Relaxed structures: Sn3PbSe4

In Sn3PbSe4, a fraction x of the Se atoms was replaced by S. Every composition used one cell of 8 atoms with 4 of these sites, and the atoms and the lattice relaxed.

Sn3PbSe4 (Pm-3m), relaxed in LDA (GPAW):
{"group": "Pm-3m", "cell": {"a": 5.917}, "sites": [["Pb", "1b", 0.5, 0.5, 0.5], ["Se", "1a", 0, 0, 0], ["Se", "3c", 0, 0.5, 0.5], ["Sn", "3d", 0, 0, 0.5]]}

Sn3PbSe4 (Pm-3m), relaxed in r2SCAN+SOC (VASP):
{"group": "Pm-3m", "cell": {"a": 6.042}, "sites": [["Pb", "1b", 0.5, 0.5, 0.5], ["Se", "1a", 0, 0, 0], ["Se", "3c", 0, 0.5, 0.5], ["Sn", "3d", 0, 0, 0.5]]}

Sn3PbSe4 (Pm-3m), relaxed in vdW-DF2 (SIESTA):
{"group": "Pm-3m", "cell": {"a": 6.384}, "sites": [["Pb", "1b", 0.5, 0.5, 0.5], ["Se", "1a", 0, 0, 0], ["Se", "3c", 0, 0.5, 0.5], ["Sn", "3d", 0, 0, 0.5]]}

Sn3PbSe3S (P4/mmm), unstable to distortion according to a learned potential, relaxed in PBEsol (our DFT code):
{"group": "P4/mmm", "cell": {"a": 5.94, "c": 5.93}, "sites": [["Pb", "1c", 0.5, 0.5, 0], ["S", "1d", 0.5, 0.5, 0.5], ["Se", "1b", 0, 0, 0.5], ["Se", "2f", 0, 0.5, 0], ["Sn", "1a", 0, 0, 0], ["Sn", "2e", 0, 0.5, 0.5]]}

Sn3PbSe3S (P4/mmm), unstable to distortion according to a learned potential, relaxed in r2SCAN+SOC (VASP):
{"group": "P4/mmm", "cell": {"a": 5.997, "c": 5.986}, "sites": [["Pb", "1c", 0.5, 0.5, 0], ["S", "1d", 0.5, 0.5, 0.5], ["Se", "1b", 0, 0, 0.5], ["Se", "2f", 0, 0.5, 0], ["Sn", "1a", 0, 0, 0], ["Sn", "2e", 0, 0.5, 0.5]]}

Sn3PbSe3S (P4/mmm), unstable to distortion according to a learned potential, relaxed in vdW-DF2 (SIESTA):
{"group": "P4/mmm", "cell": {"a": 6.332, "c": 6.325}, "sites": [["Pb", "1c", 0.5, 0.5, 0], ["S", "1d", 0.5, 0.5, 0.5], ["Se", "1b", 0, 0, 0.5], ["Se", "2f", 0, 0.5, 0], ["Sn", "1a", 0, 0, 0], ["Sn", "2e", 0, 0.5, 0.5]]}

Sn3PbSe2S2 (P4/mmm), unstable to distortion according to a learned potential, relaxed in r2SCAN (our DFT code):
{"group": "P4/mmm", "cell": {"a": 5.965, "c": 5.955}, "sites": [["Pb", "1d", 0.5, 0.5, 0.5], ["S", "1a", 0, 0, 0], ["S", "1c", 0.5, 0.5, 0], ["Se", "2e", 0, 0.5, 0.5], ["Sn", "1b", 0, 0, 0.5], ["Sn", "2f", 0, 0.5, 0]]}

Sn3PbSe2S2 (P4/mmm), unstable to distortion according to a learned potential, relaxed in PBEsol (our DFT code):
{"group": "P4/mmm", "cell": {"a": 5.892, "c": 5.884}, "sites": [["Pb", "1d", 0.5, 0.5, 0.5], ["S", "1a", 0, 0, 0], ["S", "1c", 0.5, 0.5, 0], ["Se", "2e", 0, 0.5, 0.5], ["Sn", "1b", 0, 0, 0.5], ["Sn", "2f", 0, 0.5, 0]]}

Sn3PbSe2S2 (P4/mmm), unstable to distortion according to a learned potential, relaxed in LDA (GPAW):
{"group": "P4/mmm", "cell": {"a": 5.826, "c": 5.821}, "sites": [["Pb", "1d", 0.5, 0.5, 0.5], ["S", "1a", 0, 0, 0], ["S", "1c", 0.5, 0.5, 0], ["Se", "2e", 0, 0.5, 0.5], ["Sn", "1b", 0, 0, 0.5], ["Sn", "2f", 0, 0.5, 0]]}

Sn3PbSe2S2 (P4/mmm), unstable to distortion according to a learned potential, relaxed in r2SCAN+SOC (VASP):
{"group": "P4/mmm", "cell": {"a": 5.949, "c": 5.94}, "sites": [["Pb", "1d", 0.5, 0.5, 0.5], ["S", "1a", 0, 0, 0], ["S", "1c", 0.5, 0.5, 0], ["Se", "2e", 0, 0.5, 0.5], ["Sn", "1b", 0, 0, 0.5], ["Sn", "2f", 0, 0.5, 0]]}

Sn3PbSe2S2 (P4/mmm), unstable to distortion according to a learned potential, relaxed in vdW-DF2 (SIESTA):
{"group": "P4/mmm", "cell": {"a": 6.274, "c": 6.267}, "sites": [["Pb", "1d", 0.5, 0.5, 0.5], ["S", "1a", 0, 0, 0], ["S", "1c", 0.5, 0.5, 0], ["Se", "2e", 0, 0.5, 0.5], ["Sn", "1b", 0, 0, 0.5], ["Sn", "2f", 0, 0.5, 0]]}

Sn3PbSeS3 (P4/mmm), unstable to distortion according to a learned potential, relaxed in r2SCAN (our DFT code):
{"group": "P4/mmm", "cell": {"a": 5.904, "c": 5.918}, "sites": [["Pb", "1c", 0.5, 0.5, 0], ["S", "1b", 0, 0, 0.5], ["S", "2f", 0, 0.5, 0], ["Se", "1d", 0.5, 0.5, 0.5], ["Sn", "1a", 0, 0, 0], ["Sn", "2e", 0, 0.5, 0.5]]}

Sn3PbSeS3 (P4/mmm), unstable to distortion according to a learned potential, relaxed in PBEsol (our DFT code):
{"group": "P4/mmm", "cell": {"a": 5.835, "c": 5.846}, "sites": [["Pb", "1c", 0.5, 0.5, 0], ["S", "1b", 0, 0, 0.5], ["S", "2f", 0, 0.5, 0], ["Se", "1d", 0.5, 0.5, 0.5], ["Sn", "1a", 0, 0, 0], ["Sn", "2e", 0, 0.5, 0.5]]}

Sn3PbSeS3 (P4/mmm), unstable to distortion according to a learned potential, relaxed in r2SCAN+SOC (VASP):
{"group": "P4/mmm", "cell": {"a": 5.889, "c": 5.901}, "sites": [["Pb", "1c", 0.5, 0.5, 0], ["S", "1b", 0, 0, 0.5], ["S", "2f", 0, 0.5, 0], ["Se", "1d", 0.5, 0.5, 0.5], ["Sn", "1a", 0, 0, 0], ["Sn", "2e", 0, 0.5, 0.5]]}

Sn3PbSeS3 (P4/mmm), unstable to distortion according to a learned potential, relaxed in vdW-DF2 (SIESTA):
{"group": "P4/mmm", "cell": {"a": 6.207, "c": 6.215}, "sites": [["Pb", "1c", 0.5, 0.5, 0], ["S", "1b", 0, 0, 0.5], ["S", "2f", 0, 0.5, 0], ["Se", "1d", 0.5, 0.5, 0.5], ["Sn", "1a", 0, 0, 0], ["Sn", "2e", 0, 0.5, 0.5]]}

Sn3PbS4 (Pm-3m), unstable to distortion according to a learned potential, relaxed in r2SCAN (our DFT code):
{"group": "Pm-3m", "cell": {"a": 5.853}, "sites": [["Pb", "1b", 0.5, 0.5, 0.5], ["S", "1a", 0, 0, 0], ["S", "3c", 0, 0.5, 0.5], ["Sn", "3d", 0, 0, 0.5]]}

Sn3PbS4 (Pm-3m), unstable to distortion according to a learned potential, relaxed in LDA (GPAW):
{"group": "Pm-3m", "cell": {"a": 5.719}, "sites": [["Pb", "1b", 0.5, 0.5, 0.5], ["S", "1a", 0, 0, 0], ["S", "3c", 0, 0.5, 0.5], ["Sn", "3d", 0, 0, 0.5]]}

Sn3PbS4 (Pm-3m), unstable to distortion according to a learned potential, relaxed in r2SCAN+SOC (VASP):
{"group": "Pm-3m", "cell": {"a": 5.837}, "sites": [["Pb", "1b", 0.5, 0.5, 0.5], ["S", "1a", 0, 0, 0], ["S", "3c", 0, 0.5, 0.5], ["Sn", "3d", 0, 0, 0.5]]}

Sn3PbS4 (Pm-3m), unstable to distortion according to a learned potential, relaxed in vdW-DF2 (SIESTA):
{"group": "Pm-3m", "cell": {"a": 6.146}, "sites": [["Pb", "1b", 0.5, 0.5, 0.5], ["S", "1a", 0, 0, 0], ["S", "3c", 0, 0.5, 0.5], ["Sn", "3d", 0, 0, 0.5]]}
